Relaxed structures: CaSc2Pd2

One point defect at a time was put into CaSc2Pd2: Ca vacancy; Pd interstitial; H interstitial. The perfect cell has 30 atoms. Its lattice was held, and the atoms relaxed.

CaSc2Pd2 (P4/mbm), relaxed in PBEsol:
{"group": "P4/mbm", "cell": {"a": 7.816, "c": 3.359}, "sites": [["Ca", "2a", 0, 0, 0], ["Pd", "4g", 0.1387, 0.3613, 0], ["Sc", "4h", 0.1472, 0.6472, 0.5]]}

A neutral Ca vacancy in CaSc2Pd2 (P4/mbm), 30-atom cell, relaxed in r2SCAN:
{"group": "P4/m", "cell": {"a": 7.884, "c": 10.226}, "sites": [["Ca", "1c", 0.5, 0.5, 0], ["Ca", "2g", 0, 0, 0.3059], ["Ca", "2h", 0.5, 0.5, 0.3359], ["Pd", "4j", 0.1425, 0.3622, 0], ["Pd", "8l", 0.1406, 0.3616, 0.3291], ["Sc", "4k", 0.1364, 0.6574, 0.5], ["Sc", "8l", 0.1438, 0.6469, 0.163]]}

A neutral Ca vacancy in CaSc2Pd2 (P4/mbm), 30-atom cell, relaxed in PBEsol:
{"group": "P4/m", "cell": {"a": 7.816, "c": 10.078}, "sites": [["Ca", "1c", 0.5, 0.5, 0], ["Ca", "2g", 0, 0, 0.3063], ["Ca", "2h", 0.5, 0.5, 0.3351], ["Pd", "4j", 0.1414, 0.363, 0], ["Pd", "8l", 0.1396, 0.3631, 0.3298], ["Sc", "4k", 0.139, 0.6582, 0.5], ["Sc", "8l", 0.1451, 0.649, 0.163]]}

A neutral Pd interstitial in CaSc2Pd2 (P4/mbm), 30-atom cell, relaxed in r2SCAN:
31
Lattice="7.8837 0 0 0 7.8837 0 0 0 10.2255" pbc="T T T"
Ca 4.104 4.036 0.012
Ca 7.729 7.657 0.011
Sc 2.547 1.335 1.704
Sc 6.716 2.615 1.704
Sc 1.256 5.039 1.704
Pd 6.418 5.34 1.704
Sc 4.674 7.102 1.704
Pd 1.061 2.816 3.41
Ca 4.104 4.036 3.396
Ca 7.729 7.657 3.397
Pd 4.913 1.203 3.523
Pd 2.677 6.852 3.502
Pd 6.773 4.991 4.19
Sc 2.644 1.229 5.109
Sc 4.927 6.83 5.13
Sc 6.818 2.545 5.156
Sc 1.336 4.947 5.155
Pd 5.004 1.065 6.817
Pd 1.161 2.718 6.817
Ca 4.153 3.904 6.817
Pd 6.862 4.9 6.817
Pd 2.81 6.753 6.817
Ca 7.85 7.609 6.817
Sc 2.644 1.229 8.525
Sc 6.818 2.545 8.478
Sc 1.336 4.947 8.479
Sc 4.927 6.83 8.504
Pd 6.773 4.991 9.444
Pd 4.913 1.203 10.111
Pd 2.677 6.852 10.132
Pd 1.061 2.816 10.224

A neutral Pd interstitial in CaSc2Pd2 (P4/mbm), 30-atom cell, relaxed in PBEsol:
31
Lattice="7.8158 0 0 0 7.8158 0 0 0 10.0782" pbc="T T T"
Ca 4.064 4.006 0.013
Ca 7.658 7.596 0.012
Sc 2.518 1.333 1.68
Sc 6.639 2.599 1.68
Sc 1.237 5.013 1.68
Pd 6.335 5.321 1.68
Sc 4.624 7.055 1.68
Ca 4.064 4.006 3.346
Ca 7.658 7.596 3.348
Pd 1.037 2.805 3.364
Pd 4.863 1.196 3.486
Pd 2.65 6.801 3.46
Pd 6.754 4.91 4.117
Sc 2.617 1.221 5.037
Sc 6.745 2.505 5.088
Sc 1.344 4.92 5.086
Sc 4.914 6.74 5.052
Pd 4.948 1.037 6.719
Pd 1.139 2.708 6.719
Ca 4.112 3.857 6.719
Pd 6.806 4.855 6.719
Pd 2.805 6.709 6.719
Ca 7.794 7.547 6.719
Sc 6.745 2.505 8.35
Sc 2.617 1.221 8.401
Sc 1.344 4.92 8.351
Sc 4.914 6.74 8.386
Pd 6.754 4.91 9.32
Pd 4.863 1.196 9.952
Pd 2.65 6.801 9.978
Pd 1.037 2.805 10.074

A neutral H interstitial in CaSc2Pd2 (P4/mbm), 30-atom cell, relaxed in r2SCAN:
31
Lattice="7.8837 0 0 0 7.8837 0 0 0 10.2255" pbc="T T T"
Ca 7.834 0.065 0.026
Pd 2.835 6.748 0.007
Pd 5.039 1.085 0.122
Pd 1.084 2.865 0.096
Sc 2.813 1.039 1.704
Sc 6.603 3.088 1.704
H 5.061 4.419 1.704
Sc 1.079 5.17 1.704
Sc 5.147 6.462 1.704
Pd 5.039 1.085 3.287
Pd 1.084 2.865 3.313
Ca 7.834 0.065 3.382
Ca 3.908 3.891 3.428
Pd 2.835 6.748 3.402
Pd 6.869 5.126 3.77
Sc 2.777 1.159 5.108
Sc 6.795 2.754 5.129
Sc 1.243 5.074 5.139
Sc 5.052 6.8 5.111
Pd 5.064 1.127 6.817
Pd 1.18 2.792 6.817
Ca 4.042 3.959 6.817
Pd 6.822 5.022 6.817
Pd 2.851 6.803 6.817
Ca 7.88 7.812 6.817
Sc 2.777 1.159 8.526
Sc 6.795 2.754 8.505
Sc 1.243 5.074 8.495
Sc 5.052 6.8 8.523
Pd 6.869 5.126 9.864
Ca 3.908 3.891 10.206

A neutral H interstitial in CaSc2Pd2 (P4/mbm), 30-atom cell, relaxed in PBEsol:
31
Lattice="7.8158 0 0 0 7.8158 0 0 0 10.0782" pbc="T T T"
Ca 7.775 0.052 0.022
Pd 2.827 6.707 0.03
Pd 4.989 1.066 0.118
Pd 1.066 2.848 0.062
Sc 2.764 1.076 1.68
Sc 6.543 3.021 1.68
H 5.061 4.388 1.68
Sc 1.084 5.12 1.68
Sc 5.123 6.415 1.68
Pd 4.989 1.066 3.241
Ca 7.775 0.052 3.337
Pd 1.066 2.848 3.298
Pd 2.827 6.707 3.329
Ca 3.877 3.869 3.378
Pd 6.817 5.061 3.694
Sc 2.742 1.157 5.028
Sc 5.025 6.723 5.038
Sc 6.707 2.713 5.052
Sc 1.241 5.053 5.066
Pd 4.999 1.104 6.719
Pd 1.142 2.784 6.719
Ca 3.989 3.916 6.719
Pd 6.766 4.97 6.719
Pd 2.834 6.753 6.719
Ca 7.812 7.759 6.719
Sc 2.742 1.157 8.409
Sc 6.707 2.713 8.385
Sc 1.241 5.053 8.372
Sc 5.025 6.723 8.4
Pd 6.817 5.061 9.743
Ca 3.877 3.869 10.06
